Relaxed structures: Ni2GeSi

Films of Ni2GeSi with (100) faces were cut to different thicknesses. Each has the bulk's composition, and bare surfaces. Indices refer to the conventional cell of the ordered crystal (Pmn21). The in-plane lattice was held at the bulk's, and all atoms relaxed.

The (100) surface of Ni2GeSi (Pmn21), 5.1 Å film, relaxed in PBEsol (GPAW):
12
Lattice="5.2519 0 0 0 5.6356 0 0 0 16.3723" pbc="T T F"
Ge 4.892 0.409 6.508
Si 2.254 2.437 6.64
Ni 3.956 3.881 6.638
Ni 1.438 4.561 6.629
Ni 1.311 1.051 8.186
Ni 3.858 1.721 8.186
Ge 0.31 3.289 8.186
Si 2.974 5.178 8.186
Si 2.254 2.437 9.732
Ni 3.956 3.881 9.735
Ni 1.438 4.561 9.744
Ge 4.892 0.409 9.864
